Relaxed structures: Pd2Ni3

In Pd2Ni3, the spins of the Ni atoms were started parallel, alternating in sign from one plane of Ni to the next, or absent. Indices refer to the conventional cell of the ordered crystal (C2/m). On the cubic axes of the simpler crystal in which Ni and Pd aren't told apart, (010) is of the type {110}. The atoms, the lattice and the sizes of the moments relaxed in each state.

Pd2Ni3 (C2/m), spins ferromagnetic, relaxed in PBE (VASP):
{"group": "C2/m", "cell": {"a": 8.763, "b": 2.672, "c": 6.446, "beta": 121.94}, "sites": [["Ni", "2b", 0, 0.5, 0], ["Ni", "4i", 0.1062, 0, 0.391], ["Pd", "4i", 0.1905, 0.5, 0.7841]]}

Pd2Ni3 (C2/m), spins ferromagnetic, relaxed in WC (SIESTA):
{"group": "C2/m", "cell": {"a": 8.638, "b": 2.63, "c": 6.352, "beta": 121.91}, "sites": [["Ni", "2b", 0, 0.5, 0], ["Ni", "4i", 0.1059, 0, 0.3914], ["Pd", "4i", 0.1912, 0.5, 0.7846]]}

Pd2Ni3 (C2/m), spins alternating (010) planes, relaxed in PBE (VASP):
{"group": "C2/m", "cell": {"a": 8.738, "b": 2.676, "c": 6.435, "beta": 122.09}, "sites": [["Ni", "2b", 0, 0.5, 0], ["Ni", "4i", 0.1054, 0, 0.3924], ["Pd", "4i", 0.1918, 0.5, 0.785]]}

Pd2Ni3 (C2/m), spins alternating (010) planes, relaxed in r2SCAN (VASP):
{"group": "C2/m", "cell": {"a": 8.566, "b": 2.657, "c": 6.355, "beta": 119.4}, "sites": [["Ni", "2b", 0, 0.5, 0], ["Ni", "4i", 0.0985, 0, 0.3982], ["Pd", "4i", 0.1997, 0.5, 0.7891]]}

Pd2Ni3 (C2/m), no spin, relaxed in PBE (VASP) (doubtful):
{"group": "C2/m", "cell": {"a": 8.806, "b": 2.684, "c": 6.447, "beta": 123.39}, "sites": [["Ni", "2b", 0, 0.5, 0], ["Ni", "4i", 0.1068, 0, 0.3895], ["Pd", "4i", 0.1897, 0.5, 0.7826]]}

Pd2Ni3 (C2/m), no spin, relaxed in r2SCAN (VASP):
{"group": "C2/m", "cell": {"a": 8.881, "b": 2.714, "c": 6.431, "beta": 127.3}, "sites": [["Ni", "2b", 0, 0.5, 0], ["Ni", "4i", 0.1081, 0, 0.3847], ["Pd", "4i", 0.1869, 0.5, 0.7776]]}

Pd2Ni3 (C2/m), no spin, relaxed in WC (SIESTA):
{"group": "C2/m", "cell": {"a": 8.692, "b": 2.643, "c": 6.346, "beta": 123.4}, "sites": [["Ni", "2b", 0, 0.5, 0], ["Ni", "4i", 0.1061, 0, 0.3891], ["Pd", "4i", 0.1904, 0.5, 0.7831]]}
